Computed properties of In4B2P5As (P3m1)

In4B2P5As was modelled from In4Ga2P5As (P3m1; itself made from InP by substitution) by replacing Ga by B.

Method
We optimised the atoms and lattice with plane-wave r2SCAN in VASP, keeping the symmetry. We then ran the hybrid PBEsol0 (VASP) on the result. For comparison we relaxed it with PBEsol (Quantum ESPRESSO) and the machine-learned potential SevenNet-0+D3(BJ).

Computing times, on virtual CPUs of a shared Intel Xeon server
Method | k-points | One run
r2SCAN (VASP) | 8×8×2 | not given
PBEsol (Quantum ESPRESSO) | 8×8×2 | 7.6 min on 8 CPUs
rMGGAC (VASP) | 8×8×2 | not given
PBEsol0 (VASP) | 4×4×1 | not given
SevenNet-0+D3(BJ) | n/a | under 1 s on 1 CPU
One run is the wall time to compute the 12-atom cell from scratch, at fixed geometry with those k-points, plus any analysis of its bands, orbitals and charges, which differs between methods.

A machine-learned potential finds that this structure, once disturbed, distorts and gains at least 133 meV per atom. The formation energy's elemental references include orthorhombic P. PBEsol0 is a global hybrid on PBEsol. A review of the runs doubts the band gap from PBEsol0 (VASP), as the k-mesh, or the interpolation on it, may be too coarse. A review of the runs doubts the band gap from PBEsol0 (VASP), as the run may have ended in a false, metastable or unconverged electronic or spin state.

Structure
Trigonal, P3m1 (No. 156), with a = 3.895 Å, c = 19.546 Å
P 1a (0, 0, 0.1283), 1c (2/3, 1/3, 0.4504), 1a (0, 0, 0.6321), 1b (1/3, 2/3, 0.8154), 1c (2/3, 1/3, 0.9454)
B 1b (1/3, 2/3, 0.1583), 1c (2/3, 1/3, 0.8464)
As 1b (1/3, 2/3, 0.2631)
In 1a (0, 0, 0.9986), 1c (2/3, 1/3, 0.3226), 1a (0, 0, 0.5039), 1b (1/3, 2/3, 0.6857)

Properties
Property | r2SCAN | PBEsol0 | PBEsol | SevenNet-0+D3(BJ)
Band gap (eV) | 0.00 | 0.52 | 0.00 | n/a
Formation energy (eV/atom) | 0.041 | n/a | 0.148 | 0.148
Volume per atom (Å³) | 21.40 | n/a | 20.98 | 20.25

It has no band gap in r2SCAN.

Stability
At 0 K, SevenNet-0+D3(BJ) finds a vibration that is very soft or unstable. In r2SCAN it is unstable against its elements.